Relaxed structures: Ti4Co7Ge3Si3

One point defect at a time was put into Ti4Co7Ge3Si3: Ti vacancy (12-fold site); Ge-on-Co antisite (6-fold site). The perfect cell has 34 atoms. Its lattice was held, and the atoms relaxed.

A neutral Ti vacancy (12-fold site) in Ti4Co7Ge3Si3 (R3m), 34-atom cell, relaxed in r2SCAN:
33
Lattice="5.3082 3.0647 -4.3437 -5.3082 3.0647 -4.3437 0 6.1294 4.3437" pbc="T T T"
Co 0 6.229 -8.509
Ti 0 6.142 -5.608
Ge 0 10.35 -5.556
Co -2.631 6.127 -5.451
Co 2.631 6.127 -5.451
Co -1.343 3.842 -5.419
Co 1.343 3.842 -5.419
Ge 0 4.243 -3.516
Ge -1.54 7.146 -3.51
Ge 1.54 7.146 -3.51
Ti -2.731 4.542 -3.264
Ti 2.731 4.542 -3.264
Co -3.974 6.907 -3.251
Co 3.974 6.907 -3.251
Si -1.628 11.174 -2.99
Si 1.628 11.174 -2.99
Co 0 6.076 -1.948
Ti 0 3.125 -1.066
Co -3.961 5.355 -1.127
Co 3.961 5.355 -1.127
Ti -2.589 7.622 -1.082
Ti 2.589 7.622 -1.082
Si 0 8.158 -0.893
Si -1.734 5.102 -0.785
Si 1.734 5.102 -0.785
Ti 0 6.133 0.878
Co -1.347 8.423 1.049
Co 1.347 8.423 1.049
Co -2.621 6.129 1.067
Co 2.621 6.129 1.067
Si 0 2.036 1.39
Ge -1.615 7.083 2.968
Ge 1.615 7.083 2.968

A neutral Ti vacancy (12-fold site) in Ti4Co7Ge3Si3 (R3m), 34-atom cell, relaxed in PBEsol:
33
Lattice="5.2883 3.0532 -4.3277 -5.2883 3.0532 -4.3277 0 6.1064 4.3277" pbc="T T T"
Co 0 6.21 -8.484
Ti 0 6.119 -5.583
Ge 0 10.322 -5.526
Co -1.336 3.828 -5.402
Co 1.336 3.828 -5.402
Co -2.618 6.102 -5.431
Co 2.618 6.102 -5.431
Ge 0 4.234 -3.5
Ge -1.524 7.115 -3.49
Ge 1.524 7.115 -3.49
Ti -2.718 4.527 -3.252
Ti 2.718 4.527 -3.252
Co -3.956 6.884 -3.235
Co 3.956 6.884 -3.235
Si -1.613 11.136 -2.987
Si 1.613 11.136 -2.987
Co 0 6.049 -1.944
Ti 0 3.108 -1.064
Co -3.95 5.337 -1.119
Co 3.95 5.337 -1.119
Ti -2.581 7.593 -1.08
Ti 2.581 7.593 -1.08
Si 0 8.118 -0.898
Si -1.723 5.084 -0.786
Si 1.723 5.084 -0.786
Ti 0 6.11 0.885
Co -1.342 8.392 1.044
Co 1.342 8.392 1.044
Co -2.615 6.104 1.063
Co 2.615 6.104 1.063
Si 0 2.025 1.38
Ge -1.605 7.052 2.959
Ge 1.605 7.052 2.959

A neutral Ge-on-Co antisite (6-fold site) in Ti4Co7Ge3Si3 (R3m), 34-atom cell, relaxed in r2SCAN:
{"group": "R3m", "cell": {"a": 10.616, "c": 13.031}, "sites": [["Co", "3a", 0, 0, 0.4829], ["Co", "18c", 0, 0.2522, 0.7488], ["Co", "18c", 0.0032, 0.2502, 0.2514], ["Ge", "3a", 0, 0, 0.9806], ["Ge", "9b", 0.1987, 0.0993, 0.6059], ["Ge", "9b", 0.2071, 0.1036, 0.1077], ["Si", "9b", 0.1005, 0.5502, 0.5535], ["Si", "9b", 0.1096, 0.2191, 0.395], ["Ti", "3a", 0, 0, 0.2691], ["Ti", "3a", 0, 0, 0.7779], ["Ti", "9b", 0.1727, 0.3453, 0.0842], ["Ti", "9b", 0.1736, 0.3472, 0.583]]}

A neutral Ge-on-Co antisite (6-fold site) in Ti4Co7Ge3Si3 (R3m), 34-atom cell, relaxed in PBEsol:
{"group": "R3m", "cell": {"a": 10.577, "c": 12.983}, "sites": [["Co", "3a", 0, 0, 0.4836], ["Co", "18c", 0.0006, 0.2525, 0.7487], ["Co", "18c", 0.0036, 0.2505, 0.2517], ["Ge", "3a", 0, 0, 0.9777], ["Ge", "9b", 0.1979, 0.099, 0.6053], ["Ge", "9b", 0.2046, 0.1023, 0.1079], ["Si", "9b", 0.1006, 0.5503, 0.5538], ["Si", "9b", 0.1092, 0.2184, 0.3961], ["Ti", "3a", 0, 0, 0.2688], ["Ti", "3a", 0, 0, 0.7744], ["Ti", "9b", 0.1722, 0.3444, 0.084], ["Ti", "9b", 0.1738, 0.3476, 0.5838]]}
